Relaxed structures: Zr3CN2

In Zr3CN2, one N atom in 8 (site 1 of 3) was replaced by O or S. All runs used one cell of 24 atoms, in which the atoms and the lattice relaxed.

Zr3CN2 (P-1), relaxed in PBEsol (Quantum ESPRESSO):
{"group": "P-1", "cell": {"a": 3.248, "b": 5.629, "c": 8.587, "alpha": 109.09, "beta": 100.89, "gamma": 90.0}, "sites": [["C", "2i", 0.3341, 0.9999, 0.6681], ["N", "1a", 0, 0, 0], ["N", "1e", 0.5, 0.5, 0], ["N", "2i", 0.1647, 0.4974, 0.3294], ["Zr", "2i", 0.0839, 0.7522, 0.1681], ["Zr", "2i", 0.25, 0.2488, 0.5], ["Zr", "2i", 0.4166, 0.7526, 0.8331]]}

O substituting for N (site 1 of 3) in Zr3CN2 (P-1), 1 in 8, relaxed in PBEsol (Quantum ESPRESSO):
24
Lattice="-1.874 -3.2498 5.3106 1.8746 -3.2488 -5.3098 8.4264 -1.6253 -0.0027" pbc="T T T"
N 1.88 -3.253 -5.303
Zr 8.424 -4.873 -3.996
N 0.945 -4.867 -2.656
O 3.699 -3.249 -2.677
N 0.946 -1.631 -2.652
N 6.577 -4.869 -2.646
Zr 7.49 -6.494 -1.312
Zr 4.693 -4.906 -1.297
Zr 7.485 -3.255 -1.315
Zr 1.848 -3.249 -1.287
C 5.624 -6.501 -0.001
C 2.799 -4.877 0.003
N 0.004 -3.246 -0.003
C 5.625 -3.246 -0.01
C 2.799 -1.623 0.001
Zr 3.778 -6.499 1.293
Zr 6.55 -4.876 1.315
Zr 0.925 -4.831 1.285
Zr 3.746 -3.247 1.319
Zr 0.925 -1.668 1.285
N 1.847 -3.25 2.646
N 4.707 -4.881 2.671
Zr 2.82 -4.843 4.014
Zr 0.007 -3.252 3.996

S substituting for N (site 1 of 3) in Zr3CN2 (P-1), 1 in 8, relaxed in PBEsol (Quantum ESPRESSO):
24
Lattice="-1.8943 -3.285 5.3824 1.8958 -3.2875 -5.3834 8.5175 -1.645 -0.0039" pbc="T T T"
Zr 8.532 -4.938 -4.044
N 6.664 -4.937 -2.688
S 3.763 -3.287 -2.709
Zr 7.578 -6.572 -1.343
Zr 4.79 -5.011 -1.264
Zr 1.781 -3.284 -1.26
Zr 7.558 -3.291 -1.34
C 5.748 -6.58 0.022
C 2.831 -4.932 0.002
N 8.445 -4.925 -0.044
C 5.692 -3.281 0.009
C 2.831 -1.642 0.001
Zr 0.886 -4.822 1.246
Zr 0.885 -1.75 1.244
Zr 3.899 -6.577 1.27
Zr 6.622 -4.924 1.341
Zr 3.781 -3.283 1.332
N 7.559 -6.564 2.696
N 4.768 -4.926 2.705
N 1.866 -3.286 2.68
N 7.565 -3.297 2.691
Zr 2.899 -4.85 4.122
Zr 0.013 -3.289 4.052
N 6.622 -4.936 5.36
